Computed properties of GeSnS3 (Pnma)

GeSnS3 was derived from GeTiS3 (Pnma) by replacing Ti by Sn.

Method
We optimised the atoms and lattice with plane-wave rVV10 in the DFT code, keeping the symmetry. We then ran the hybrid HSEsol and r2SCAN on the result.

Computing times, on virtual CPUs of a shared Intel Xeon (Granite Rapids) server
Method | k-points | One run
rVV10 | 4×9×3 | 2.9 min on 2 CPUs
r2SCAN | 4×9×3 | 1.9 min on 2 CPUs
HSEsol | 2×5×2 | 3.6 min on 8 CPUs
One run is the wall time to compute the 20-atom cell from scratch, at fixed geometry with those k-points, plus any analysis of its bands, orbitals and charges, which differs between methods.

The HSEsol k-mesh misses a band edge, which was reached by a step of 0.12 eV along the rVV10 bands. The formation energy's elemental references include the S8 molecule. In rVV10, the valence edge lies off the points of symmetry and was only roughly located, which at times puts the hole mass 10% or more off. The geometry comes from the rVV10 functional, which tends to make lattice constants too large, by up to about 3%.

Structure
data_GeSnS3
_symmetry_space_group_name_H-M 'Pnma'
_symmetry_Int_Tables_number 62
_cell_length_a 9.178
_cell_length_b 3.759
_cell_length_c 13.697
_cell_angle_alpha 90
_cell_angle_beta 90
_cell_angle_gamma 90
loop_
_atom_site_label
_atom_site_fract_x
_atom_site_fract_y
_atom_site_fract_z
S1 0.0136 0.25 0.3877
S2 0.2032 0.75 0.2134
S3 0.1587 0.25 0.9912
Sn1 0.1652 0.25 0.5491
Ge1 0.0359 0.25 0.1624

Sn has 6 S at 2.55 to 2.64 Å; Ge has 3 S at 2.53 to 2.60 Å.

Properties
Property | Method and value
Band gap (eV) | rVV10 gives 0.75, HSEsol gives 1.36, r2SCAN gives 1.00
Formation energy (eV/atom) | rVV10 gives −0.462
Volume per atom (Å³) | rVV10 gives 23.62
Harmonic-mean electron mass (m_e) | rVV10 gives 0.588, r2SCAN gives 0.594
Harmonic-mean hole mass (m_e) | rVV10 gives 2.18, r2SCAN gives 2.23

In rVV10 the gap is indirect; the valence edge is mainly S p and Ge s; the conduction edge is mainly S p and Sn s.